Relaxed structures: CuClI

Films of CuClI with (100) faces were cut to different thicknesses. Each has the bulk's composition, and bare surfaces. Indices refer to the conventional cell of the ordered crystal (P-1). The in-plane lattice was held at the bulk's, and all atoms relaxed.

The (100) surface of CuClI (P-1), 8.1 Å film, relaxed in r2SCAN:
12
Lattice="6.8447 0.1779 0 -2.8759 5.8533 0 0 0 20.5433" pbc="T T F"
I 2.056 0.194 6.522
Cu 0.506 1.746 7.553
Cl 5.309 2.653 7.909
Cl 1.455 3.487 8.628
Cu -0.674 4.381 8.839
I 3.918 5.231 10.007
I 3.099 0.288 10.537
Cu 0.846 0.96 11.704
Cl 5.561 2.032 11.916
Cl 1.707 2.866 12.634
Cu -0.335 3.595 12.99
I -1.884 5.148 14.021

The (100) surface of CuClI (P-1), 8.1 Å film, relaxed in PBEsol:
12
Lattice="6.5934 0.1191 0 -2.8188 5.7859 0 0 0 20.5433" pbc="T T F"
I 2.25 0.245 6.573
Cu 0.658 1.77 7.539
Cl 5.219 2.588 7.783
Cl 1.552 3.499 8.676
Cu -0.615 4.411 8.706
I 3.767 5.035 10.004
I 2.949 0.342 10.539
Cu 0.737 0.846 11.838
Cl 5.163 1.878 11.867
Cl 1.496 2.788 12.76
Cu -0.536 3.487 13.004
I -2.129 5.012 13.97

The (100) surface of CuClI (P-1), 12.1 Å film, relaxed in r2SCAN:
18
Lattice="6.8447 0.1779 0 -2.8759 5.8533 0 0 0 24.5865" pbc="T T F"
I 1.729 0.076 6.683
Cl 5.072 2.725 7.918
Cu 0.01 1.232 8.059
Cu -0.562 4.317 8.64
Cl 1.312 3.051 9.015
I 3.585 5.585 10.056
I 3.068 0.177 10.445
Cu 0.941 1.452 11.144
Cl -0.953 2.461 11.978
Cl 2.141 2.71 12.608
Cu 0.247 3.718 13.442
I -1.88 4.994 14.142
I 1.571 5.616 14.531
Cl -0.124 2.12 15.571
Cu 1.75 0.854 15.947
Cu 1.178 3.939 16.528
Cl 2.96 2.623 16.668
I -0.541 5.095 17.903

The (100) surface of CuClI (P-1), 12.1 Å film, relaxed in PBEsol:
18
Lattice="6.5934 0.1191 0 -2.8188 5.7859 0 0 0 24.5865" pbc="T T F"
I 1.93 0.055 6.881
Cu 0.257 1.284 8.231
Cl 4.912 2.46 8.218
Cl 1.447 3.158 8.811
Cu -0.616 4.202 8.915
I 3.565 5.31 10.043
I 3.122 0.056 10.705
Cu 0.935 1.156 11.511
Cl -0.962 2.322 11.941
Cl 2.064 2.759 12.645
Cu 0.167 3.925 13.076
I -2.02 5.025 13.882
I 1.311 5.675 14.543
Cu 1.718 0.879 15.672
Cl -0.345 1.923 15.776
Cl 2.783 2.739 16.369
Cu 0.845 3.797 16.356
I -0.828 5.026 17.705

The (100) surface of CuClI (P-1), 16.2 Å film, relaxed in r2SCAN:
24
Lattice="6.8447 0.1779 0 -2.8759 5.8533 0 0 0 28.6297" pbc="T T F"
I 1.752 0.191 6.674
Cl 5.028 2.814 7.911
Cu 0 1.354 8.003
Cu -0.679 4.419 8.705
Cl 1.24 3.15 9.044
I 3.575 5.666 9.994
I 3.046 0.287 10.451
Cu 0.907 1.556 11.118
Cl -1.004 2.507 11.978
Cl 2.07 2.818 12.666
Cu 0.144 3.921 13.299
I -2.044 5.096 14.077
I 1.372 5.758 14.553
Cu 2.06 1.079 15.331
Cl 0.133 2.182 15.963
Cl 3.208 2.493 16.651
Cu 1.296 3.445 17.512
I -0.842 4.713 18.178
I 2.598 5.366 18.636
Cl 0.963 1.85 19.586
Cu 2.883 0.581 19.925
Cu 2.204 3.646 20.627
Cl 4.021 2.364 20.719
I 0.452 4.809 21.956

The (100) surface of CuClI (P-1), 16.2 Å film, relaxed in PBEsol:
24
Lattice="6.5934 0.1191 0 -2.8188 5.7859 0 0 0 28.6297" pbc="T T F"
I 1.859 0.105 6.859
Cl 4.878 2.622 8.04
Cu 0.088 1.238 8.145
Cu -0.647 4.272 8.902
Cl 1.295 3.026 9.221
I 3.495 5.431 10.092
I 3.066 0.19 10.596
Cu 0.941 1.51 11.184
Cl -0.978 2.41 12.037
Cl 2.073 2.664 12.842
Cu 0.122 3.719 13.485
I -2.046 5.022 14.071
I 1.309 5.669 14.559
Cu 1.961 1.186 15.144
Cl 0.009 2.24 15.788
Cl 3.06 2.494 16.593
Cu 1.141 3.395 17.446
I -0.984 4.714 18.034
I 2.362 5.379 18.538
Cl 0.787 1.879 19.409
Cu 2.729 0.632 19.728
Cu 1.994 3.666 20.484
Cl 3.798 2.401 20.59
I 0.224 4.8 21.77
